Ga4SnSb2S (I-42m)

Ga4SnSb2S was derived from Ga4SnSb2Se (I-42m) by replacing Se by S.

Method
r2SCAN: meta-GGA DFT (our DFT code), gave the structure
HSE06: hybrid DFT (VASP), at the r2SCAN geometry

Computing times, on virtual CPUs of a shared AMD EPYC server
Method | k-points | One run
r2SCAN (our DFT code) | 6×6×6 | 97 s on 1 CPU
mBJ (VASP) | 6×6×6 | not given
TASK (VASP) | 6×6×6 | not given
HSE06 (VASP) | 3×3×3 | not given
r2SCAN0 (VASP) | 3×3×3 | not given
One run is the wall time to compute the 8-atom cell from scratch, at fixed geometry with those k-points, plus any analysis of its bands, orbitals and charges, which differs between methods.

Spin-orbit coupling is left out of the properties listed below, though the crystal holds Sb. The formation energy's elemental references include the S8 molecule. For the thermal conductivity, force constants were fitted to randomly displaced supercells, with k-meshes of their own, for the phonons' Boltzmann equation with three-phonon, four-phonon and isotope scattering. The crystal is perfect, ordered and at its 0 K volume, and conduction and scattering by electrons are left out. With r2SCAN or PBEsol, half of about 90 measured crystals came within a fifth and nine in ten within a factor of 2, not counting the softest and most anharmonic, for which no value is given. Where a gap was too narrow for Born charges, long-range dipole forces are left out, which in tests changed a value by up to about 10%. A learned potential lacks long-range dipole forces, and is typically 10 to 25% from DFT.

Properties
Band gap (eV): r2SCAN gives 0.35, HSE06 gives 0.68
Formation energy (eV/atom): r2SCAN gives −0.248
Volume per atom (Å³): r2SCAN gives 26.90
Mean lattice thermal conductivity at 300 K (W/(m K)): r2SCAN gives 7.99

In r2SCAN the gap is direct; the valence edge is mainly Ga p, Sn p and Sb p. r2SCAN0 typically makes a semiconductor's gap 0.7 eV too wide. The hybrid r2SCAN0 in the program VASP disagrees on the band gap, giving 1.45 eV. Rev-vdW-DF2 in the program VASP disagrees on the band gap, giving 0.00 eV.

Stability
At 0 K, r2SCAN finds no imaginary vibration at the zone centre.

Structure
The crystal is tetragonal (I-42m). Its primitive cell in extended XYZ format, in Å:
8
Lattice="-2.998 2.998 5.9858 2.998 -2.998 5.9858 2.998 2.998 -5.9858" pbc="T T T"
Ga 1.435 -1.435 4.558
Ga 1.563 1.563 1.428
Ga -1.435 1.435 4.558
Ga 1.435 1.435 7.413
S 0 0 5.986
Sn 0 0 0
Sb 2.998 0 2.993
Sb 0 2.998 2.993